Relaxed structures: Pd2Si

In Pd2Si, every Pd atom was replaced by Ru or Pt. Each began in the structure of Pd2Si, and the atoms and the lattice relaxed within its symmetry.

Pd2Si (P-62m), relaxed in PBEsol (VASP):
{"group": "P-62m", "cell": {"a": 6.483, "c": 3.432}, "sites": [["Pd", "3f", 0, 0.2654, 0], ["Pd", "3g", 0, 0.6066, 0.5], ["Si", "1b", 0, 0, 0.5], ["Si", "2c", "1/3", "2/3", 0]]}

Ru2Si (P-62m), relaxed in PBEsol (VASP):
{"group": "P-62m", "cell": {"a": 6.034, "c": 3.781}, "sites": [["Ru", "3f", 0, 0.2558, 0], ["Ru", "3g", 0, 0.5939, 0.5], ["Si", "1b", 0, 0, 0.5], ["Si", "2c", "1/3", "2/3", 0]]}

Ru2Si (P-62m), held on the lattice of Pd2Si, spin-polarized, relaxed in PBEsol (VASP):
{"group": "P-62m", "cell": {"a": 6.483, "c": 3.432}, "sites": [["Ru", "3f", 0, 0.2601, 0], ["Ru", "3g", 0, 0.5997, 0.5], ["Si", "1b", 0, 0, 0.5], ["Si", "2c", "1/3", "2/3", 0]]}
